Relaxed structures from a DFT study of Ag on Ti's site in TiO2 (P42/mnm)

They can include metastable forms and reference structures, such as a clean host or a free molecule. Learned potentials proposed many of the starting structures, and made any amorphous part.

A periodic cell (52 O and 26 Ti atoms), relaxed in r2SCAN:
78
Lattice="9.1927 0 -2.9531 0 4.5963 -8.8593 4.5963 9.1927 0" pbc="T T T"
O 8.292 5.497 -10.337
Ti 6.894 6.895 -10.337
O 10.092 8.294 -10.333
O 8.293 10.093 -10.336
Ti 11.491 11.492 -10.337
O 10.092 12.89 -10.335
Ti 4.596 4.598 -8.858
Ti 9.189 4.598 -8.861
O 1.398 5.994 -8.857
O 5.993 5.996 -8.859
O 10.589 5.995 -8.858
O 3.199 7.795 -8.86
O 7.795 7.795 -8.86
Ti 4.596 9.194 -8.861
Ti 9.19 9.195 -8.858
O 5.993 10.592 -8.858
O 10.589 10.592 -8.859
O 7.795 12.392 -8.859
O 12.391 12.391 -8.86
O 0.899 3.698 -7.382
O 5.497 3.697 -7.383
O 3.697 5.497 -7.381
O 8.292 5.496 -7.382
Ti 2.299 6.896 -7.381
Ti 6.894 6.895 -7.383
O 5.496 8.294 -7.384
O 10.092 8.293 -7.383
O 3.696 10.094 -7.383
O 8.291 10.094 -7.381
O 12.891 10.092 -7.381
Ti 6.893 11.492 -7.383
Ti 11.492 11.49 -7.382
O 3.199 3.199 -5.907
O 7.796 3.197 -5.907
Ti 4.597 4.597 -5.905
Ti 9.192 4.595 -5.906
O 5.994 5.995 -5.905
O 10.59 5.993 -5.907
O 3.2 7.796 -5.906
O 7.795 7.794 -5.907
Ti 4.596 9.194 -5.906
Ti 9.192 9.192 -5.907
O 5.993 10.592 -5.905
O 10.59 10.59 -5.905
Ti 2.297 2.299 -4.43
Ti 6.896 2.297 -4.43
O 0.898 3.697 -4.432
O 5.498 3.695 -4.431
O 10.093 3.695 -4.43
O 3.697 5.496 -4.429
O 8.293 5.495 -4.429
Ti 2.298 6.895 -4.43
Ti 6.895 6.894 -4.429
Ti 11.49 6.893 -4.431
O 5.497 8.293 -4.43
O 10.092 8.292 -4.431
O 8.292 10.092 -4.43
O 12.89 10.091 -4.43
O 1.398 1.398 -2.953
O 5.993 1.397 -2.953
O 3.2 3.197 -2.953
O 7.796 3.197 -2.954
Ti 4.599 4.594 -2.954
Ti 9.193 4.595 -2.952
O 5.994 5.994 -2.952
O 10.59 5.994 -2.953
O 3.201 7.794 -2.954
O 7.796 7.793 -2.953
O 12.391 7.795 -2.956
Ti 4.6 9.191 -2.952
Ti 9.193 9.191 -2.954
O 3.697 0.899 -1.477
Ti 2.298 2.297 -1.476
O 5.496 3.696 -1.476
O 3.697 5.496 -1.479
Ti 6.895 6.894 -1.475
O 5.497 8.292 -1.475
Ti 0 0 0

A periodic cell (1 Ag, 52 O and 25 Ti atoms, charge -3), relaxed in r2SCAN:
78
Lattice="9.1927 0 -2.9531 0 4.5963 -8.8593 4.5963 9.1927 0" pbc="T T T"
Ti 11.491 11.477 -10.356
Ti 6.908 6.87 -10.339
O 10.085 8.276 -10.321
O 8.295 10.062 -10.345
O 10.089 12.894 -10.313
O 8.181 5.599 -10.063
Ti 4.6 4.626 -8.853
Ti 9.197 4.595 -8.877
O 1.531 6.097 -8.857
O 3.239 7.853 -8.853
Ti 4.614 9.188 -8.853
Ti 9.181 9.194 -8.857
O 5.996 10.622 -8.856
O 7.783 12.401 -8.858
O 12.371 12.388 -8.858
O 5.916 6.044 -8.818
O 10.601 6.003 -8.847
O 7.756 7.852 -8.822
O 10.559 10.581 -8.846
O 5.487 3.712 -7.405
O 3.686 5.49 -7.359
Ti 2.298 6.904 -7.387
Ti 6.916 6.897 -7.379
O 5.503 8.315 -7.384
O 10.093 8.286 -7.376
O 3.707 10.112 -7.372
O 8.294 10.075 -7.376
O 12.886 10.111 -7.427
Ti 6.886 11.511 -7.367
Ti 11.495 11.488 -7.402
O 8.287 5.516 -7.347
O 1.006 3.593 -7.11
O 7.746 3.255 -5.953
O 3.272 3.16 -5.867
Ti 4.599 4.572 -5.899
Ti 9.186 4.59 -5.919
O 5.997 5.994 -5.909
O 10.579 5.98 -5.927
O 3.215 7.809 -5.885
O 7.797 7.795 -5.902
Ti 4.605 9.199 -5.893
Ti 9.2 9.215 -5.913
O 6.047 10.534 -5.859
O 10.522 10.629 -5.945
O 12.787 10.196 -4.702
O 5.506 8.273 -4.464
O 10.107 8.299 -4.452
Ti 2.303 2.299 -4.41
Ti 6.908 2.275 -4.444
O 0.907 3.679 -4.386
O 5.5 3.713 -4.434
O 10.087 3.678 -4.44
O 3.7 5.503 -4.437
O 8.291 5.474 -4.428
Ti 2.303 6.894 -4.428
Ti 6.88 6.892 -4.435
Ti 11.495 6.881 -4.424
O 8.307 10.077 -4.407
O 1.422 1.401 -2.954
O 6.011 1.387 -2.954
O 3.233 3.208 -2.965
O 7.798 3.166 -2.955
Ti 4.612 4.595 -2.954
Ti 9.179 4.596 -2.957
O 6.037 5.937 -2.989
O 10.554 5.936 -2.959
O 7.877 7.745 -2.993
O 12.262 7.692 -2.954
O 3.193 7.785 -2.965
Ti 9.191 9.161 -2.958
Ti 4.601 9.192 -2.934
O 5.613 8.19 -1.747
O 3.704 0.895 -1.499
Ti 2.302 2.313 -1.456
O 5.497 3.727 -1.467
O 3.708 5.513 -1.491
Ti 6.885 6.915 -1.471
Ag 0.002 0 0

A periodic cell (1 Ag, 52 O and 25 Ti atoms, charge -1), relaxed in r2SCAN:
78
Lattice="9.1927 0 -2.9531 0 4.5963 -8.8593 4.5963 9.1927 0" pbc="T T T"
O 8.269 5.523 -10.251
Ti 6.866 6.927 -10.342
O 10.094 8.288 -10.315
O 8.279 10.072 -10.322
Ti 11.471 11.47 -10.346
O 10.075 12.879 -10.318
Ag 0.003 4.6 -8.852
Ti 4.627 4.606 -8.853
Ti 9.195 4.603 -8.877
O 5.989 6.006 -8.85
O 10.61 6.005 -8.854
O 1.564 6.131 -8.854
O 7.797 7.79 -8.851
O 3.264 7.876 -8.851
O 12.37 12.384 -8.852
Ti 4.614 9.217 -8.833
Ti 9.218 9.17 -8.849
O 6.001 10.63 -8.848
O 10.564 10.569 -8.818
O 7.798 12.415 -8.847
O 5.503 3.704 -7.375
O 3.726 5.518 -7.365
O 8.279 5.495 -7.368
Ti 2.33 6.917 -7.382
Ti 6.921 6.899 -7.371
O 5.523 8.321 -7.377
O 10.087 8.285 -7.37
O 3.71 10.106 -7.36
O 8.284 10.083 -7.371
O 12.906 10.109 -7.381
Ti 6.94 11.478 -7.372
Ti 11.516 11.48 -7.39
O 0.92 3.667 -7.292
O 3.218 3.213 -5.895
O 7.79 3.194 -5.902
Ti 4.595 4.596 -5.909
Ti 9.186 4.6 -5.91
O 5.997 6.009 -5.898
O 10.572 5.974 -5.932
O 3.228 7.826 -5.865
O 7.803 7.791 -5.898
Ti 4.602 9.192 -5.887
Ti 9.201 9.202 -5.884
O 6.012 10.606 -5.891
O 10.58 10.587 -5.9
O 12.876 10.13 -4.504
Ti 2.271 2.311 -4.411
Ti 6.863 2.323 -4.423
O 0.893 3.691 -4.414
O 5.517 3.717 -4.427
O 10.092 3.695 -4.436
O 3.712 5.514 -4.428
O 8.276 5.481 -4.419
Ti 2.3 6.893 -4.422
Ti 6.878 6.897 -4.425
Ti 11.472 6.886 -4.42
O 5.52 8.305 -4.428
O 10.075 8.281 -4.43
O 8.298 10.094 -4.421
O 3.236 3.229 -2.98
Ti 9.191 4.588 -2.962
O 1.43 1.416 -2.942
O 6 1.387 -2.949
O 7.798 3.167 -2.947
Ti 4.579 4.62 -2.943
O 10.535 5.924 -2.942
O 6.004 6.009 -2.945
O 12.24 7.669 -2.946
O 3.188 7.793 -2.943
O 7.81 7.794 -2.944
Ti 4.604 9.192 -2.92
Ti 9.17 9.196 -2.944
O 3.728 0.922 -1.477
Ti 2.327 2.336 -1.454
O 5.52 3.726 -1.474
O 3.704 5.508 -1.483
Ti 6.935 6.87 -1.457
O 5.53 8.273 -1.545

A periodic cell (1 Ag, 52 O and 25 Ti atoms, charge -1, atomic moments summing to 1.9 μB), relaxed in r2SCAN:
78
Lattice="9.1927 0 -2.9531 0 4.5963 -8.8593 4.5963 9.1927 0" pbc="T T T"
Ti 6.886 6.9 -10.345
O 10.096 8.287 -10.326
O 8.298 10.076 -10.339
Ti 11.486 11.482 -10.333
O 10.087 12.888 -10.322
O 8.231 5.555 -10.174
Ag 0.002 4.596 -8.859
Ti 4.613 4.615 -8.857
Ti 9.192 4.595 -8.86
O 1.464 6.046 -8.86
O 10.598 5.999 -8.853
O 3.216 7.813 -8.859
Ti 4.596 9.188 -8.855
Ti 9.196 9.182 -8.857
O 5.993 10.606 -8.858
O 10.575 10.585 -8.851
O 7.787 12.401 -8.86
O 12.376 12.387 -8.854
O 5.963 6.017 -8.843
O 7.782 7.815 -8.845
O 5.492 3.702 -7.392
O 3.697 5.497 -7.37
O 8.288 5.505 -7.358
Ti 2.304 6.894 -7.372
Ti 6.913 6.899 -7.38
O 5.5 8.304 -7.39
O 10.095 8.287 -7.38
O 3.699 10.098 -7.38
O 8.294 10.082 -7.38
O 12.891 10.101 -7.409
Ti 6.913 11.487 -7.386
Ti 11.503 11.484 -7.384
O 0.954 3.632 -7.221
O 3.232 3.184 -5.892
O 7.775 3.218 -5.923
Ti 4.598 4.586 -5.909
Ti 9.187 4.595 -5.906
O 5.997 5.994 -5.907
O 10.584 5.987 -5.915
O 3.209 7.802 -5.896
O 7.796 7.795 -5.904
Ti 4.606 9.196 -5.905
Ti 9.199 9.204 -5.903
O 6.018 10.571 -5.888
O 10.561 10.604 -5.919
O 12.839 10.157 -4.591
O 5.506 8.284 -4.454
Ti 2.293 2.304 -4.428
Ti 6.882 2.302 -4.426
O 0.902 3.688 -4.403
O 5.499 3.706 -4.432
O 10.094 3.69 -4.432
O 3.699 5.501 -4.432
O 8.293 5.484 -4.422
Ti 2.303 6.895 -4.428
Ti 6.882 6.892 -4.433
Ti 11.49 6.892 -4.438
O 10.096 8.291 -4.442
O 8.301 10.087 -4.419
O 1.418 1.402 -2.958
O 6.006 1.387 -2.952
O 3.218 3.204 -2.96
O 7.8 3.182 -2.954
Ti 4.598 4.605 -2.953
Ti 9.197 4.597 -2.956
O 6.011 5.973 -2.967
O 10.577 5.975 -2.953
O 12.329 7.743 -2.952
O 3.195 7.789 -2.959
O 7.83 7.771 -2.969
Ti 4.606 9.194 -2.95
Ti 9.179 9.172 -2.954
O 5.562 8.233 -1.638
O 3.706 0.9 -1.49
Ti 2.307 2.307 -1.479
O 5.495 3.713 -1.472
O 3.697 5.501 -1.486
Ti 6.906 6.883 -1.467

A periodic cell (1 Ag, 52 O and 25 Ti atoms, charge +1), relaxed in r2SCAN:
78
Lattice="9.1927 0 -2.9531 0 4.5963 -8.8593 4.5963 9.1927 0" pbc="T T T"
Ti 6.878 6.931 -10.351
O 8.286 5.504 -10.276
O 10.115 8.301 -10.329
O 8.31 10.088 -10.339
Ti 11.483 11.494 -10.289
O 10.092 12.881 -10.331
Ag 0.011 4.595 -8.862
Ti 4.627 4.614 -8.865
O 1.415 5.997 -8.86
O 6.013 5.986 -8.863
O 10.599 5.994 -8.855
O 3.191 7.77 -8.864
O 7.814 7.786 -8.862
Ti 4.571 9.198 -8.872
O 5.993 10.59 -8.864
O 10.598 10.59 -8.852
O 7.794 12.394 -8.861
Ti 9.191 4.597 -8.799
Ti 9.2 9.153 -8.847
O 12.394 12.385 -8.842
O 5.503 3.689 -7.38
O 3.718 5.5 -7.38
O 8.297 5.495 -7.366
Ti 2.321 6.887 -7.351
Ti 6.896 6.897 -7.371
O 5.502 8.291 -7.398
O 10.104 8.293 -7.382
O 3.699 10.082 -7.386
O 8.301 10.086 -7.383
O 12.898 10.085 -7.394
Ti 6.929 11.467 -7.412
Ti 11.495 11.483 -7.362
O 0.91 3.677 -7.327
O 3.204 3.201 -5.917
O 7.817 3.187 -5.9
Ti 4.595 4.586 -5.919
Ti 9.185 4.582 -5.87
O 6.009 5.991 -5.905
O 10.598 5.997 -5.907
O 3.212 7.79 -5.908
O 7.801 7.792 -5.907
Ti 4.612 9.199 -5.939
Ti 9.207 9.202 -5.895
O 5.994 10.598 -5.913
O 10.604 10.583 -5.894
Ti 2.302 2.304 -4.45
Ti 11.493 6.903 -4.465
O 12.9 10.107 -4.486
Ti 6.881 2.319 -4.395
O 0.913 3.697 -4.418
O 5.509 3.699 -4.429
O 10.114 3.705 -4.427
O 3.704 5.493 -4.432
O 8.307 5.494 -4.415
Ti 2.307 6.89 -4.429
Ti 6.905 6.89 -4.437
O 5.512 8.289 -4.447
O 10.091 8.285 -4.431
O 8.306 10.093 -4.431
O 1.416 1.399 -2.969
O 6.015 1.391 -2.951
O 3.212 3.193 -2.962
Ti 4.609 4.625 -2.965
O 5.996 5.999 -2.951
O 3.209 7.789 -2.959
O 12.397 7.79 -2.951
Ti 4.621 9.197 -3.011
Ti 9.184 9.174 -2.954
O 7.816 3.195 -2.949
Ti 9.25 4.606 -2.939
O 10.618 6.015 -2.947
O 7.797 7.798 -2.949
O 3.719 0.902 -1.48
Ti 2.332 2.301 -1.518
O 5.499 3.698 -1.475
O 3.694 5.485 -1.484
Ti 6.939 6.858 -1.463
O 5.523 8.28 -1.535

A periodic cell (1 Ag, 52 O and 25 Ti atoms, charge -2, atomic moments summing to 1 μB), relaxed in r2SCAN:
78
Lattice="9.1927 0 -2.9531 0 4.5963 -8.8593 4.5963 9.1927 0" pbc="T T T"
Ti 6.915 6.873 -10.356
O 10.091 8.286 -10.326
O 8.285 10.073 -10.337
Ti 11.499 11.477 -10.347
O 10.084 12.884 -10.319
O 8.248 5.541 -10.194
Ag 0.002 4.596 -8.859
Ti 4.614 4.641 -8.86
Ti 9.214 4.569 -8.869
O 10.598 6.004 -8.853
O 1.498 6.073 -8.857
O 3.231 7.839 -8.857
Ti 4.616 9.167 -8.859
Ti 9.193 9.19 -8.858
O 5.992 10.617 -8.851
O 10.563 10.582 -8.853
O 7.784 12.404 -8.855
O 12.369 12.393 -8.863
O 5.967 6.018 -8.846
O 7.787 7.808 -8.85
O 5.486 3.712 -7.407
O 3.693 5.499 -7.368
O 8.297 5.514 -7.362
Ti 2.292 6.906 -7.376
Ti 6.942 6.892 -7.376
O 5.508 8.302 -7.395
O 10.097 8.288 -7.376
O 3.711 10.106 -7.377
O 8.291 10.061 -7.38
O 12.887 10.112 -7.428
Ti 6.911 11.489 -7.383
Ti 11.488 11.496 -7.394
O 1.018 3.578 -7.095
O 7.743 3.26 -5.953
O 3.277 3.155 -5.867
Ti 4.59 4.576 -5.909
Ti 9.18 4.588 -5.907
O 6 5.993 -5.911
O 10.578 5.982 -5.921
O 3.215 7.807 -5.89
O 7.793 7.795 -5.9
Ti 4.614 9.201 -5.904
Ti 9.205 9.211 -5.903
O 6.05 10.528 -5.859
O 10.517 10.633 -5.945
O 12.776 10.21 -4.717
Ti 2.307 2.292 -4.418
Ti 6.882 2.299 -4.429
O 0.907 3.677 -4.384
O 5.503 3.727 -4.432
O 10.082 3.682 -4.435
O 3.697 5.5 -4.436
O 8.285 5.486 -4.417
Ti 2.302 6.894 -4.429
Ti 6.852 6.896 -4.436
Ti 11.501 6.881 -4.435
O 5.497 8.275 -4.449
O 10.1 8.29 -4.443
O 8.308 10.077 -4.404
O 6.009 1.384 -2.957
O 3.231 3.206 -2.959
O 7.802 3.171 -2.96
Ti 4.602 4.598 -2.953
Ti 9.177 4.62 -2.953
O 10.562 5.949 -2.955
O 6.006 5.981 -2.962
O 12.295 7.716 -2.955
O 3.195 7.784 -2.959
O 7.827 7.771 -2.965
Ti 9.179 9.147 -2.951
O 1.424 1.395 -2.949
Ti 4.582 9.218 -2.942
O 5.546 8.247 -1.617
O 3.709 0.904 -1.492
Ti 2.295 2.311 -1.464
O 5.509 3.715 -1.475
O 3.703 5.503 -1.485
Ti 6.879 6.914 -1.456

A periodic cell (1 Ag, 52 O and 25 Ti atoms, atomic moments summing to 0.9 μB), relaxed in r2SCAN:
78
Lattice="9.1927 0 -2.9531 0 4.5963 -8.8593 4.5963 9.1927 0" pbc="T T T"
O 8.275 5.52 -10.255
Ti 6.861 6.936 -10.341
O 10.104 8.298 -10.317
O 8.293 10.081 -10.325
Ti 11.476 11.484 -10.324
O 10.081 12.884 -10.32
Ag 0.005 4.602 -8.852
Ti 4.629 4.607 -8.853
O 5.998 6.001 -8.853
O 10.603 6.001 -8.851
O 1.487 6.068 -8.852
O 3.226 7.825 -8.854
O 7.803 7.791 -8.852
O 5.995 10.615 -8.852
O 7.793 12.407 -8.851
Ti 9.191 4.599 -8.846
Ti 4.595 9.208 -8.839
Ti 9.222 9.17 -8.849
O 10.579 10.584 -8.832
O 12.378 12.387 -8.846
O 5.501 3.701 -7.374
O 3.718 5.513 -7.368
O 8.287 5.498 -7.362
Ti 2.323 6.902 -7.365
Ti 6.919 6.904 -7.37
O 5.509 8.309 -7.384
O 10.095 8.29 -7.371
O 3.7 10.098 -7.369
O 8.291 10.087 -7.374
O 12.9 10.103 -7.386
Ti 6.944 11.467 -7.385
Ti 11.512 11.484 -7.372
O 0.914 3.672 -7.3
O 3.21 3.211 -5.901
O 7.799 3.195 -5.897
Ti 4.594 4.595 -5.911
Ti 9.187 4.601 -5.893
O 6 6.004 -5.896
O 10.583 5.988 -5.914
O 3.217 7.812 -5.882
O 7.799 7.795 -5.9
Ti 4.603 9.192 -5.903
Ti 9.203 9.201 -5.883
O 6.001 10.605 -5.899
O 10.589 10.588 -5.894
O 12.886 10.127 -4.497
Ti 2.278 2.31 -4.427
Ti 6.858 2.333 -4.411
O 0.899 3.697 -4.41
O 5.508 3.712 -4.423
O 10.1 3.702 -4.428
O 3.705 5.509 -4.425
O 8.29 5.49 -4.412
Ti 2.299 6.893 -4.423
Ti 6.878 6.894 -4.426
Ti 11.479 6.9 -4.435
O 5.512 8.302 -4.434
O 10.081 8.287 -4.428
O 8.299 10.097 -4.422
O 3.22 3.215 -2.964
Ti 9.208 4.596 -2.956
Ti 4.606 9.196 -2.952
O 1.421 1.412 -2.95
O 6.006 1.392 -2.946
O 7.805 3.185 -2.944
Ti 4.575 4.623 -2.945
O 5.997 6.008 -2.944
O 10.573 5.974 -2.942
O 12.314 7.732 -2.945
O 3.195 7.796 -2.946
O 7.801 7.799 -2.943
Ti 9.168 9.194 -2.943
O 3.719 0.916 -1.476
Ti 2.322 2.32 -1.475
O 5.507 3.719 -1.47
O 3.696 5.502 -1.479
Ti 6.939 6.862 -1.458
O 5.524 8.279 -1.541

A periodic cell (1 Ag, 128 O and 63 Ti atoms, charge -3), relaxed in r2SCAN:
192
Lattice="-9.1927 -9.1927 0 9.1927 -9.1927 0 0 -9.1927 11.8124" pbc="T T T"
O -1.388 -15.195 -0.001
Ti 0.003 -13.791 -0.001
O -3.196 -12.389 -0.001
O 1.401 -12.396 0
O -6.003 -10.581 -0.001
O -1.398 -10.591 -0.001
O 3.204 -10.594 0
Ti -4.603 -9.187 0.001
Ti 0 -9.193 -0.001
O -3.203 -7.792 -0.001
O 1.398 -7.794 0
O 6.003 -7.805 0
O -7.69 -7.693 0.001
O -5.958 -5.957 0
O -1.401 -5.99 -0.001
O 3.196 -5.997 0
Ti -4.596 -4.596 0
Ti -0.003 -4.595 0
Ti 4.597 -4.597 -0.001
O -3.235 -3.236 -0.001
O 1.388 -3.19 0
Ag 0 0 -0.001
Ti -2.283 -16.101 1.475
Ti 2.299 -16.082 1.455
O -3.707 -14.676 1.483
O 0.894 -14.682 1.488
O -5.485 -12.9 1.483
O -0.9 -12.884 1.468
O 3.693 -12.885 1.484
Ti -6.909 -11.477 1.479
Ti -2.3 -11.491 1.479
Ti 2.303 -11.494 1.484
Ti 6.895 -11.493 1.452
O -3.692 -10.093 1.468
O 0.901 -10.093 1.471
O 5.489 -10.086 1.488
O -5.49 -8.298 1.489
O -0.9 -8.293 1.472
O 3.692 -8.293 1.467
Ti -2.303 -6.892 1.479
Ti 2.3 -6.893 1.48
O -3.693 -5.5 1.484
O 0.9 -5.501 1.468
O -0.894 -3.702 1.487
O -1.008 -17.376 1.751
O -8.184 -10.2 1.751
Ti 0.003 -18.384 2.931
Ti -4.595 -13.789 2.941
O 1.395 -12.388 2.95
O -1.397 -10.591 2.947
O -3.196 -7.798 2.949
O 1.398 -7.794 2.948
O -1.395 -5.997 2.949
O 1.41 -16.974 2.964
O -3.268 -16.945 2.996
O 3.211 -15.173 2.977
O -1.439 -15.116 2.996
Ti -0.017 -13.793 2.957
Ti 4.597 -13.788 2.96
O -7.753 -12.46 2.996
O -3.193 -12.386 2.958
O 5.981 -12.403 2.975
O -5.925 -10.632 2.996
O 3.197 -10.588 2.95
O 7.783 -10.601 2.964
Ti -4.606 -9.215 2.957
Ti 0.001 -9.193 2.96
Ti 4.609 -9.167 2.954
O 3.195 -5.998 2.958
Ti 0.017 -4.59 2.958
O 3.696 -17.492 4.429
Ti -2.29 -16.085 4.433
Ti 2.301 -16.083 4.41
O -3.702 -14.682 4.445
O 0.893 -14.688 4.428
O 5.499 -14.692 4.43
O -5.49 -12.894 4.446
O -0.888 -12.869 4.44
O 3.694 -12.886 4.43
O 8.299 -12.889 4.429
Ti -6.897 -11.492 4.436
Ti -2.295 -11.488 4.444
Ti 2.305 -11.49 4.425
Ti 6.89 -11.49 4.407
O -3.677 -10.082 4.439
O 0.903 -10.095 4.414
O 5.496 -10.085 4.428
O -0.902 -8.291 4.414
O 3.677 -8.304 4.44
Ti -2.304 -6.894 4.422
Ti 2.297 -6.898 4.446
O 0.889 -5.515 4.439
O 0.912 -19.295 4.484
O -0.911 -17.471 4.485
O -1.4 -19.784 5.906
Ti 0 -18.385 5.893
O -3.211 -16.979 5.916
O 1.4 -16.985 5.906
O 5.982 -16.98 5.894
O -5.996 -15.188 5.905
O -1.406 -15.174 5.917
O 3.196 -15.189 5.908
O 7.787 -15.175 5.895
Ti -4.596 -13.79 5.892
Ti 0 -13.789 5.906
Ti 4.596 -13.789 5.919
O -7.787 -12.403 5.917
O -3.196 -12.389 5.903
O 1.406 -12.404 5.895
O 5.996 -12.39 5.907
O -5.981 -10.598 5.917
O -1.399 -10.593 5.905
O 3.211 -10.599 5.896
Ti -4.596 -9.193 5.906
Ti 0 -9.193 5.918
Ti 4.597 -9.192 5.906
O 1.4 -7.794 5.906
Ti 0 -4.596 5.906
O 0.912 -10.107 7.327
O -0.911 -8.283 7.327
O -0.889 -22.063 7.372
Ti -2.297 -20.68 7.366
Ti 2.304 -20.684 7.39
O -3.677 -19.274 7.371
O 0.902 -19.287 7.397
O -5.496 -17.493 7.384
O -0.902 -17.483 7.397
O 3.677 -17.496 7.372
Ti -6.89 -16.088 7.404
Ti -2.305 -16.088 7.386
Ti 2.295 -16.091 7.368
Ti 6.899 -16.087 7.375
O -8.299 -14.689 7.383
O -3.693 -14.692 7.382
O 0.889 -14.709 7.371
O 5.49 -14.684 7.366
O -5.499 -12.886 7.382
O -0.892 -12.89 7.383
O 3.702 -12.896 7.366
Ti -2.301 -11.495 7.402
Ti 2.291 -11.493 7.378
O -3.696 -10.086 7.383
O -7.782 -16.977 8.848
O 5.925 -16.947 8.815
O -5.981 -15.175 8.836
O 7.754 -15.118 8.816
O 1.439 -12.462 8.816
O -3.211 -12.405 8.834
O -1.41 -10.605 8.847
O 3.269 -10.633 8.816
Ti -0.017 -22.988 8.853
O -3.194 -21.58 8.854
O 1.396 -21.581 8.862
O -1.398 -19.784 8.864
O 3.196 -19.781 8.862
Ti -4.609 -18.411 8.857
Ti -0.001 -18.385 8.851
Ti 4.608 -18.363 8.855
O -3.196 -16.99 8.861
O 1.398 -16.987 8.864
O -1.395 -15.19 8.862
O 3.194 -15.192 8.854
Ti -4.597 -13.79 8.852
Ti 0.018 -13.785 8.854
Ti 4.596 -13.79 8.871
Ti -0.001 -9.196 8.881
O 8.185 -17.378 10.06
O 1.009 -10.203 10.061
O 0.895 -23.875 10.324
O -0.9 -22.077 10.343
O 3.693 -22.078 10.328
Ti -2.3 -20.685 10.331
Ti 2.303 -20.686 10.332
O -3.692 -19.285 10.344
O 0.901 -19.285 10.34
O 5.49 -19.28 10.322
O -5.489 -17.492 10.323
O -0.901 -17.485 10.34
O 3.692 -17.485 10.343
Ti -2.304 -16.084 10.327
Ti 2.301 -16.087 10.333
Ti 6.91 -16.102 10.332
O -3.693 -14.693 10.328
O 0.9 -14.694 10.344
O 5.485 -14.678 10.328
O -0.894 -12.896 10.323
O 3.707 -12.902 10.328
Ti 2.284 -11.479 10.337
Ti -6.895 -16.084 10.359
Ti -2.298 -11.497 10.356
Ti 4.603 -18.391 11.81
O -1.502 -10.693 11.81
